Li4MnVCo2P4 (I-42m)

This crystal was built from Li2MnCoP2 (P-4m2; itself made from LiFeP by substitution) by replacing 50% of the Mn by V in an ordered pattern.

Method
The DFT code relaxed the cell in PBE, with the DFT code's soft PAW datasets, plane waves to 420 eV, Gaussian smearing of 0.1 eV. A copy was also relaxed with the machine-learned potential SevenNet-l3i5.

Computing times, on virtual CPUs of a shared Intel Xeon (Granite Rapids) server
Method | k-points | One run
PBE | 6×6×6 | 2.8 min on 2 CPUs
SevenNet-l3i5 | n/a | under 1 s on 1 CPU
One run is the wall time to compute the 12-atom cell from scratch, at fixed geometry with those k-points, plus any analysis of its bands, orbitals and charges, which differs between methods.

The formation energy's elemental references include antiferromagnetic fcc Mn and orthorhombic P. Bulk Li4MnVCo2P4 was computed with parallel spins. At its relaxed geometry under PBE, one antiparallel start ends within 15 meV per magnetic atom, so the true order is left open.

Structure
data_Li4MnVCo2P4
_symmetry_space_group_name_H-M 'I-42m'
_symmetry_Int_Tables_number 121
_cell_length_a 5.258
_cell_length_b 5.258
_cell_length_c 12.107
_cell_angle_alpha 90
_cell_angle_beta 90
_cell_angle_gamma 90
loop_
_atom_site_label
_atom_site_fract_x
_atom_site_fract_y
_atom_site_fract_z
Li1 0.2446 0.2446 0.325
P1 0.2548 0.2548 0.1103
V1 0 0 0
Mn1 0 0 0.5
Co1 0 0.5 0

Properties
Property | Method and value
Formation energy (eV/atom) | PBE gives −0.680, SevenNet-l3i5 gives −0.674
Spin moment per atom (μB) | PBE gives 0.18
Volume per atom (Å³) | PBE gives 13.95, SevenNet-l3i5 gives 13.79
Bulk modulus (GPa) | SevenNet-l3i5 gives 74

It has no band gap in PBE, and the states at the Fermi level are mainly Co d and V d. r2SCAN in a DFT program has no result, as it didn't converge within the allowed steps.

Stability
At 0 K, PBE finds no imaginary vibration at the zone centre. Its PBE energy of mixing from Li2MnCoP2 and Li2VCoP2 in the P-4m2 structure is +5 meV/atom.